Computed properties of Na2PbCdCl6 (R3)

The starting structure is a calculated one from the Alexandria database (agm004958339).

r2SCAN: meta-GGA DFT (our DFT code), gave the structure
G0W0@HSE06: many-body GW (VASP), at the r2SCAN geometry
PBEsol: plane-wave DFT (our DFT code), relaxed for itself

Computing times, on virtual CPUs of a shared AMD EPYC server
Method | k-points | One run
r2SCAN (our DFT code) | 5×5×5 | 79 s on 1 CPU
PBEsol (our DFT code) | 5×5×5 | 43 s on 1 CPU
r2SCAN+rVV10 (VASP) | 5×5×5 | not given
OFR2 (VASP) | 5×5×5 | not given
HSE06 (VASP) | 3×3×3 | not given
HSE12 (VASP) | 3×3×3 | not given
G0W0@HSE06 (VASP) | 2×2×2 | not given
evGW0@PBEsol (VASP) | 2×2×2 | not given
G0W0+BSE (VASP) | 4×4×4 | not given
One run is the wall time to compute the 10-atom cell from scratch, at fixed geometry with those k-points, plus any analysis of its bands, orbitals and charges, which differs between methods. The time of a method with +BSE in its name includes its semilocal bands and screening, but not the run whose gap it borrows.

The G0W0@HSE06 gap is rough, as its basis and k-mesh aren't fully converged. Spin-orbit coupling is left out of the properties listed below, though the crystal holds Pb.

Property | r2SCAN | G0W0@HSE06 | PBEsol
Band gap (eV) | 3.97 | 5.88 | 3.32
Formation energy (eV/atom) | −1.651 | n/a | −1.428
Volume per atom (Å³) | 26.60 | n/a | 26.23
Mean static permittivity | 9.9 | n/a | 10.3
Bulk modulus (GPa) | n/a | n/a | 28
Harmonic-mean electron mass (m_e) | 0.859 | n/a | 0.811

In r2SCAN the gap is indirect; the valence edge is mainly Cl p; the conduction edge is mainly Pb p and Cd s. The self-consistent evGW0@PBEsol in the program VASP gives a band gap of 5.55 eV. Local-orbital optB88-vdW in the program CP2K has no result, as it failed a test of convergence. Excitons were added by the Bethe-Salpeter equation (G0W0+BSE, in VASP), on PBEsol bands moved rigidly to the gap of G0W0@HSE06. In tests, such excitons' binding energies lay up to 35% above those of published calculations. The ions are held still. In a polar crystal their screening weakens the real binding, at times severalfold if it is well under 1 eV. The equation's k-mesh and limited bands can put its refractive index 5% off, or 10% near the absorption edge. Too narrow a borrowed gap puts the excitons too low by as much, and an index too high. In G0W0+BSE, the lowest direct exciton's binding energy is 0.79 eV, the lowest bright exciton's energy is 5.36 eV and the mean refractive index at 589 nm is 1.91. The binding energy counts from the smallest direct gap, and that exciton is bright.

At 0 K, r2SCAN finds no imaginary vibration at the zone centre.

{"space_group": "R3 (No. 146, hexagonal axes)", "abc_angstrom": [6.991, 6.991, 18.856], "angles": [90, 90, 120], "sites": [["Na", "3a", 0, 0, 0.0014], ["Na", "3a", 0, 0, 0.4959], ["Cl", "9b", 0.0357, 0.6579, 0.2691], ["Cl", "9b", 0.3291, 0.0205, 0.0968], ["Cd", "3a", 0, 0, 0.6953], ["Pb", "3a", 0, 0, 0.2]]}

Na has 6 Cl at 2.74 to 2.87 Å; Cd has 6 Cl at 2.62 to 2.70 Å; Pb has 6 Cl at 2.84 to 2.96 Å.